Relaxed structures: LiLuTe2

In LiLuTe2, a fraction x of the Li atoms was replaced by Ag. Every composition used one cell of 16 atoms with 4 of these sites, and the atoms and the lattice relaxed.

LiLuTe2 (P-3m1), relaxed in PBEsol (GPAW):
{"group": "P-3m1", "cell": {"a": 4.184, "c": 6.965}, "sites": [["Li", "1a", 0, 0, 0], ["Lu", "1b", 0, 0, 0.5], ["Te", "2d", "1/3", "2/3", 0.7544]]}

LiLuTe2 (P-3m1), relaxed in SCAN+rVV10 (VASP):
{"group": "P-3m1", "cell": {"a": 4.224, "c": 7.041}, "sites": [["Li", "1a", 0, 0, 0], ["Lu", "1b", 0, 0, 0.5], ["Te", "2d", "1/3", "2/3", 0.249]]}

Li3AgLu4Te8 (P-3m1), relaxed in PBEsol (GPAW):
{"group": "P-3m1", "cell": {"a": 8.388, "c": 6.932}, "sites": [["Ag", "1a", 0, 0, 0], ["Li", "3e", 0, 0.5, 0], ["Lu", "1b", 0, 0, 0.5], ["Lu", "3f", 0, 0.5, 0.5], ["Te", "2d", "1/3", "2/3", 0.7554], ["Te", "6i", 0.1676, 0.3352, 0.2454]]}

Li3AgLu4Te8 (P-3m1), relaxed in SCAN+rVV10 (VASP):
{"group": "P-3m1", "cell": {"a": 8.459, "c": 7.023}, "sites": [["Ag", "1a", 0, 0, 0], ["Li", "3e", 0, 0.5, 0], ["Lu", "1b", 0, 0, 0.5], ["Lu", "3f", 0, 0.5, 0.5], ["Te", "2d", "1/3", "2/3", 0.7519], ["Te", "6i", 0.1675, 0.335, 0.2491]]}

LiAgLu2Te4 (P2/m), relaxed in HSE06 (VASP):
{"group": "P2/m", "cell": {"a": 7.076, "b": 4.28, "c": 7.403, "beta": 90.02}, "sites": [["Ag", "1a", 0, 0, 0], ["Li", "1f", 0, 0.5, 0.5], ["Lu", "1d", 0.5, 0, 0], ["Lu", "1h", 0.5, 0.5, 0.5], ["Te", "2m", 0.249, 0, 0.6642], ["Te", "2n", 0.2505, 0.5, 0.1686]]}

LiAgLu2Te4 (P2/m), relaxed in PBEsol (GPAW):
{"group": "P2/m", "cell": {"a": 6.894, "b": 4.211, "c": 7.28, "beta": 90.11}, "sites": [["Ag", "1a", 0, 0, 0], ["Li", "1f", 0, 0.5, 0.5], ["Lu", "1d", 0.5, 0, 0], ["Lu", "1h", 0.5, 0.5, 0.5], ["Te", "2m", 0.2447, 0, 0.6643], ["Te", "2n", 0.245, 0.5, 0.1678]]}

LiAgLu2Te4 (P2/m), relaxed in r2SCAN (VASP):
{"group": "P2/m", "cell": {"a": 7.046, "b": 4.28, "c": 7.405, "beta": 90.04}, "sites": [["Ag", "1a", 0, 0, 0], ["Li", "1f", 0, 0.5, 0.5], ["Lu", "1d", 0.5, 0, 0], ["Lu", "1h", 0.5, 0.5, 0.5], ["Te", "2m", 0.2494, 0, 0.6644], ["Te", "2n", 0.2504, 0.5, 0.1683]]}

LiAgLu2Te4 (P2/m), relaxed in SCAN+rVV10 (VASP):
{"group": "P2/m", "cell": {"a": 6.981, "b": 4.241, "c": 7.339, "beta": 90.05}, "sites": [["Ag", "1a", 0, 0, 0], ["Li", "1f", 0, 0.5, 0.5], ["Lu", "1d", 0.5, 0, 0], ["Lu", "1h", 0.5, 0.5, 0.5], ["Te", "2m", 0.248, 0, 0.6647], ["Te", "2n", 0.2486, 0.5, 0.1681]]}

LiAg3Lu4Te8 (P-3m1), relaxed in PBEsol (GPAW):
{"group": "P-3m1", "cell": {"a": 8.448, "c": 6.848}, "sites": [["Ag", "3e", 0, 0.5, 0], ["Li", "1a", 0, 0, 0], ["Lu", "1b", 0, 0, 0.5], ["Lu", "3f", 0, 0.5, 0.5], ["Te", "2d", "1/3", "2/3", 0.2441], ["Te", "6i", 0.1658, 0.3316, 0.7555]]}

LiAg3Lu4Te8 (P-3m1), relaxed in r2SCAN (VASP):
{"group": "P-3m1", "cell": {"a": 8.583, "c": 7.022}, "sites": [["Ag", "3e", 0, 0.5, 0], ["Li", "1a", 0, 0, 0], ["Lu", "1b", 0, 0, 0.5], ["Lu", "3f", 0, 0.5, 0.5], ["Te", "2d", "1/3", "2/3", 0.2506], ["Te", "6i", 0.1657, 0.3315, 0.7501]]}

LiAg3Lu4Te8 (P-3m1), relaxed in SCAN+rVV10 (VASP):
{"group": "P-3m1", "cell": {"a": 8.496, "c": 6.942}, "sites": [["Ag", "3e", 0, 0.5, 0], ["Li", "1a", 0, 0, 0], ["Lu", "1b", 0, 0, 0.5], ["Lu", "3f", 0, 0.5, 0.5], ["Te", "2d", "1/3", "2/3", 0.2481], ["Te", "6i", 0.1658, 0.3316, 0.7523]]}

AgLuTe2 (P-3m1), relaxed in HSE06 (VASP):
{"group": "P-3m1", "cell": {"a": 4.312, "c": 7.031}, "sites": [["Ag", "1a", 0, 0, 0], ["Lu", "1b", 0, 0, 0.5], ["Te", "2d", "1/3", "2/3", 0.7493]]}

AgLuTe2 (P-3m1), relaxed in PBEsol (GPAW):
{"group": "P-3m1", "cell": {"a": 4.244, "c": 6.794}, "sites": [["Ag", "1a", 0, 0, 0], ["Lu", "1b", 0, 0, 0.5], ["Te", "2d", "1/3", "2/3", 0.244]]}

AgLuTe2 (P-3m1), relaxed in SCAN+rVV10 (VASP):
{"group": "P-3m1", "cell": {"a": 4.263, "c": 6.886}, "sites": [["Ag", "1a", 0, 0, 0], ["Lu", "1b", 0, 0, 0.5], ["Te", "2d", "1/3", "2/3", 0.2473]]}
